ZrMn2Cu3 (P4/mmm)

ZrMn2Cu3 was derived from ZrTi2Zn3 (P4/mmm) by replacing Ti by Mn, then replacing Zn by Cu.

We optimised the atoms and lattice with plane-wave PBEsol in VASP, keeping the symmetry. We then ran r2SCAN (GPAW) on the result. For comparison we relaxed it with the machine-learned potential MACE-MPA-0.

Computing times, on virtual CPUs of a shared Intel Xeon server
Method | k-points | One run
PBEsol (VASP) | 7×7×3 | not given
r2SCAN (GPAW) | 7×7×3 | 11 min on 8 CPUs
MACE-MPA-0 | n/a | under 1 s on 1 CPU
PBEsol+DMFT (w2dynamics) | 14×14×4 | not given
One run is the wall time to compute the 12-atom cell from scratch, at fixed geometry with those k-points, plus any analysis of its bands, orbitals and charges, which differs between methods. DMFT's k-points and times are for primitive cells, which can have fewer atoms, and one run covers its bands and all the iterations of its loop.

The formation energy's elemental references include antiferromagnetic fcc Mn. The density of states is a broadened average over interpolated bands, and can be 20% or more from the value at the Fermi level itself. Bulk ZrMn2Cu3 was computed with one antiparallel order, which can lower its symmetry. At its relaxed geometry under PBEsol, the parallel order ends about 35 meV per magnetic atom higher, and no other order was tried.

Property | PBEsol | MACE-MPA-0 | r2SCAN
Formation energy (eV/atom) | 0.139 | 0.067 | n/a
Spin moment per atom (μB) | 0.00 | n/a | 0.08
Volume per atom (Å³) | 13.74 | 14.77 | n/a
Density of states within 0.4 eV of E_F (states/eV per atom) | 0.95 | n/a | 0.76

It has no band gap in PBEsol, and the states at the Fermi level are mainly Mn d and Zr d. Dynamical mean-field theory (PBEsol+DMFT in w2dynamics; U = 9.4 eV and J = 0.98 eV on Cu d; U = 6 eV and J = 0.76 eV on Mn d) describes the paramagnet at 600 K. Such results depend on U and J. The paramagnet is a bad metal, in which d electrons of Mn scatter too strongly to form quasiparticles, so it has no mass enhancement. It has unscreened d moments of up to 3.5 μB.

At 0 K, MACE-MPA-0 finds it unstable, with imaginary vibration at the zone centre (down to 49i cm⁻¹). In PBEsol it is unstable against its elements.

The crystal is tetragonal (P4/mmm). Its 12-atom cell in extended XYZ format, in Å:
12
Lattice="0 -4.2395 0 -4.2395 0 0 0 0 -9.1749" pbc="T T T"
Mn 0 0 -5.923
Mn 0 0 -3.252
Mn -2.12 -2.12 -5.923
Mn -2.12 -2.12 -3.252
Cu 0 -2.12 -4.587
Cu 0 -2.12 -7.297
Cu 0 -2.12 -1.878
Cu -2.12 0 -4.587
Cu -2.12 0 -7.297
Cu -2.12 0 -1.878
Zr 0 0 0
Zr -2.12 -2.12 0